Crystal record: SrMnCdP (P4/nmm)

SrMnCdP was derived from SrMnZnP (P4/nmm) by replacing Zn by Cd.

Method
The geometry is from r2SCAN (500 eV cutoff) under symmetry constraints. Values from the hybrid HSE06, PBEsol and the machine-learned potential PET-OMat-S follow a separate relaxation.

Computing times, on virtual CPUs of a shared AMD EPYC server
Method | k-points | One run
r2SCAN | 11×11×4 | 3 min on 1 CPU
PBEsol | 11×11×4 | 89 s on 1 CPU
HSE06 | 9×9×3 | 80 s on 12 CPUs
PET-OMat-S | n/a | under 1 s on 1 CPU
PBEsol+DMFT (w2dynamics) | 8×8×4 | not given
One run is the wall time to compute the 8-atom cell from scratch, at fixed geometry with those k-points, plus any analysis of its bands, orbitals and charges, which differs between methods. DMFT's k-points and times are for primitive cells, which can have fewer atoms, and one run covers its bands and all the iterations of its loop.

A machine-learned potential finds that this structure, once disturbed, distorts and gains at least 74 meV per atom. r2SCAN tends to overstate a metal's moments. The formation energy's elemental references include antiferromagnetic fcc Mn and orthorhombic P. HSE06 tends to make a metal's bands too wide and its moments too large, so a GGA is often nearer to measurement. The density of states is a broadened average over interpolated bands, and can be 20% or more from the value at the Fermi level itself. The spins were started parallel, and another order may lie lower.

Structure
The crystal is tetragonal, P4/nmm (No. 129, origin choice 1), with a = 4.072 Å, c = 11.752 Å. Its sites are P 2c (0, 1/2, 0.1213); Mn 2a (0, 0, 0); Cd 2b (0, 0, 1/2); Sr 2c (1/2, 0, 0.2386).

Properties
Property | r2SCAN | HSE06 | PBEsol | PET-OMat-S
Formation energy (eV/atom) | −0.618 | −0.589 | −0.568 | −0.562
Spin moment per atom (μB) | 1.03 | 1.16 | 0.33 | n/a
Volume per atom (Å³) | 24.36 | 25.43 | 21.31 | 22.59
Density of states at E_F (states/eV per atom) | 0.59 | 0.33 | 0.67 | n/a
Highest phonon at Γ (cm⁻¹) | n/a | n/a | 361 | 338

It has no band gap in r2SCAN. It has none in HSE06 either. Dynamical mean-field theory (PBEsol+DMFT in w2dynamics; U = 6 eV and J = 0.76 eV on Mn d; a static U of 2 eV on P p) describes the paramagnet at 600 K. Such results depend on U and J, and some true Mott insulators stay metals. The paramagnet is a bad metal, in which d electrons of Mn scatter too strongly to form quasiparticles, so it has no mass enhancement. It has unscreened d moments of up to 3.5 μB.

Stability
At 0 K, PBEsol finds it unstable, with imaginary vibration at the zone centre (down to 32i cm⁻¹).